Tetragonal W4VRu from first principles

W4VRu was modelled from Nb4VRu (P4/mmm) by replacing Nb by W.

We optimised the atoms and lattice with plane-wave r2SCAN in our DFT code, keeping the symmetry. For comparison we relaxed it with PBEsol (our DFT code).

Computing times, on virtual CPUs of a shared AMD EPYC server
Method | k-points | One run
r2SCAN (our DFT code) | 11×11×4 | 36 s on 1 CPU
PBEsol (our DFT code) | 11×11×4 | 24 s on 1 CPU
SCAN (VASP) | 11×11×4 | not given
HSE06 (our DFT code) | 9×9×3 | 62 s on 2 CPUs
HSE12s (our DFT code) | 9×9×3 | 48 s on 2 CPUs
One run is the wall time to compute the 6-atom cell from scratch, at fixed geometry with those k-points, plus any analysis of its bands, orbitals and charges, which differs between methods.

The plasma energy is the unscreened one, from the bands' slopes on the Fermi surface, which was sampled on a fine grid of its own, and not on the k-mesh. It is not the plasmon's energy, which is shifted by transitions between bands. Among metals that have been measured, Drude fits to optical data mostly come within 10% of such values for simple and noble metals. They are up to about 40% lower for transition metals and their compounds, and lower still for strongly correlated ones. The mean over directions is a root mean square. Spin-orbit coupling can matter with W: in tests on metals with 5d elements, it lowered the plasma energy by 5% typically and 17% at most. The product ρλ of resistivity and mean free path follows from the Fermi surface alone, which was sampled on a fine grid of its own, and not on the k-mesh. It assumes one mean free path λ for all electrons, and gives neither ρ nor λ by itself. The smaller it is, the less resistivity a thin film's or wire's surfaces add. As a guide to real films it is rough: among metals that have been measured, fits to resistivity against thickness match it for some, and are larger for most, at times tenfold. The mean over directions is a harmonic one, and can be far from the value in any one direction: here the values in the basal plane and along c differ by a factor of up to 1.6. Spin-orbit coupling can matter with W: in tests on W and Pt, it raised ρλ by 10 to 25%.

The crystal is tetragonal, P4/mmm (No. 123), with a = 3.111 Å, c = 9.380 Å. Its sites are V 1a (0, 0, 0); W 2g (0, 0, 0.326), 2h (1/2, 1/2, 0.163); Ru 1d (1/2, 1/2, 1/2).

At 0 K, PBEsol finds an imaginary vibration in a supercell of 192 atoms, which may only come from too few k-points. In r2SCAN it is unstable against its elements.

Method | Formation energy (eV/atom) | Volume per atom (Å³) | Drude plasma energy (mean over directions), in eV | Resistivity times mean free path, ρλ (mean over directions), in 10⁻¹⁶ Ω m²
r2SCAN | 0.054 | 15.13 | 4.00 | 11.5
PBEsol | 0.059 | 14.91 | 4.07 | 10.4

It has no band gap in r2SCAN, and the states at the Fermi level are mainly W d and Ru d. It has none in HSE06 or HSE12s either. The machine-learned potential SevenNet-0 disagrees on the formation energy, giving −0.129 eV/atom.